Relaxed structures: NbTe

Biaxial strain was applied to NbTe in the (11-20) plane. Positive strain is tensile. The atoms and the rest of the lattice relaxed, so that the only stress is the imposed one.

NbTe (P63/mmc), unstable to distortion according to a learned potential, relaxed in r2SCAN (VASP):
{"group": "P6_3/mmc", "cell": {"a": 4.541, "c": 5.275}, "sites": [["Nb", "2a", 0, 0, 0], ["Te", "2c", "1/3", "2/3", 0.25]]}

NbTe (P63/mmc), unstable to distortion according to a learned potential, relaxed in WC (Quantum ESPRESSO):
{"group": "P6_3/mmc", "cell": {"a": 4.491, "c": 5.268}, "sites": [["Nb", "2a", 0, 0, 0], ["Te", "2c", "1/3", "2/3", 0.25]]}

NbTe (P63/mmc), -1% biaxial strain in the (11-20) plane, relaxed in r2SCAN (VASP):
{"group": "Cmcm", "cell": {"a": 4.583, "b": 7.787, "c": 5.222}, "sites": [["Nb", "4a", 0, 0, 0], ["Te", "4c", 0, 0.3349, 0.75]]}

NbTe (P63/mmc), -1% biaxial strain in the (11-20) plane, relaxed in PBEsol (VASP):
{"group": "Cmcm", "cell": {"a": 4.514, "b": 7.664, "c": 5.2}, "sites": [["Nb", "4a", 0, 0, 0], ["Te", "4c", 0, 0.3353, 0.75]]}

NbTe (P63/mmc), +1% biaxial strain in the (11-20) plane, relaxed in r2SCAN (VASP):
{"group": "Cmcm", "cell": {"a": 4.498, "b": 7.945, "c": 5.327}, "sites": [["Nb", "4a", 0, 0, 0], ["Te", "4c", 0, 0.3318, 0.25]]}

NbTe (P63/mmc), +1% biaxial strain in the (11-20) plane, relaxed in PBEsol (VASP):
{"group": "Cmcm", "cell": {"a": 4.421, "b": 7.819, "c": 5.305}, "sites": [["Nb", "4a", 0, 0, 0], ["Te", "4c", 0, 0.3313, 0.25]]}

NbTe (P63/mmc), +2% biaxial strain in the (11-20) plane, relaxed in r2SCAN (VASP):
{"group": "Cmcm", "cell": {"a": 4.449, "b": 8.023, "c": 5.38}, "sites": [["Nb", "4a", 0, 0, 0], ["Te", "4c", 0, 0.3301, 0.25]]}

NbTe (P63/mmc), +2% biaxial strain in the (11-20) plane, relaxed in PBEsol (VASP):
{"group": "Cmcm", "cell": {"a": 4.358, "b": 7.896, "c": 5.358}, "sites": [["Nb", "4a", 0, 0, 0], ["Te", "4c", 0, 0.3286, 0.25]]}

NbTe (P63/mmc), +2% biaxial strain in the (11-20) plane, relaxed in WC (Quantum ESPRESSO):
{"group": "Cmcm", "cell": {"a": 4.374, "b": 7.933, "c": 5.374}, "sites": [["Nb", "4a", 0, 0, 0], ["Te", "4c", 0, 0.3285, 0.25]]}

NbTe (P63/mmc), +2% biaxial strain in the (11-20) plane, other dimensions held, relaxed in r2SCAN (VASP):
{"group": "Cmcm", "cell": {"a": 4.541, "b": 8.023, "c": 5.38}, "sites": [["Nb", "4a", 0, 0, 0], ["Te", "4c", 0, 0.332, 0.25]]}

NbTe (P63/mmc), +2% biaxial strain in the (11-20) plane, other dimensions held, relaxed in PBEsol (VASP):
{"group": "Cmcm", "cell": {"a": 4.469, "b": 7.896, "c": 5.358}, "sites": [["Nb", "4a", 0, 0, 0], ["Te", "4c", 0, 0.3315, 0.25]]}
